Relaxed structures: MoGeSi

In MoGeSi, one Mo atom in 9 was replaced by Nb, W or Re. All runs used one cell of 27 atoms, in which the atoms and the lattice relaxed.

Nb substituting for Mo in MoGeSi (I4mm), 1 in 9, relaxed in PBEsol (GPAW):
{"group": "I4mm", "cell": {"a": 9.757, "c": 8.05}, "sites": [["Ge", "2a", 0, 0, 0.665], ["Ge", "8c", 0.1673, 0.1673, 0.1653], ["Ge", "8d", 0, 0.3332, 0.6649], ["Mo", "8c", 0.1671, 0.1671, 0.4969], ["Mo", "8d", 0, 0.3345, 0.9966], ["Nb", "2a", 0, 0, 0.9976], ["Si", "2a", 0, 0, 0.3394], ["Si", "8c", 0.1682, 0.1682, 0.8374], ["Si", "8d", 0, 0.3332, 0.3383]]}

W substituting for Mo in MoGeSi (I4mm), 1 in 9, relaxed in PBEsol (GPAW):
{"group": "I4mm", "cell": {"a": 9.742, "c": 8.012}, "sites": [["Ge", "2a", 0, 0, 0.664], ["Ge", "8c", 0.167, 0.167, 0.1652], ["Ge", "8d", 0, 0.3334, 0.665], ["Mo", "8c", 0.1668, 0.1668, 0.4967], ["Mo", "8d", 0, 0.3335, 0.9968], ["Si", "2a", 0, 0, 0.3376], ["Si", "8c", 0.1666, 0.1666, 0.8383], ["Si", "8d", 0, 0.3335, 0.3384], ["W", "2a", 0, 0, 0.9967]]}

Re substituting for Mo in MoGeSi (I4mm), 1 in 9, relaxed in PBEsol (GPAW):
{"group": "I4mm", "cell": {"a": 9.727, "c": 8.014}, "sites": [["Ge", "2a", 0, 0, 0.6632], ["Ge", "8c", 0.1675, 0.1675, 0.1656], ["Ge", "8d", 0, 0.3334, 0.6652], ["Mo", "8c", 0.1665, 0.1665, 0.4965], ["Mo", "8d", 0, 0.3322, 0.9969], ["Re", "2a", 0, 0, 0.995], ["Si", "2a", 0, 0, 0.3378], ["Si", "8c", 0.1664, 0.1664, 0.8385], ["Si", "8d", 0, 0.3333, 0.3384]]}
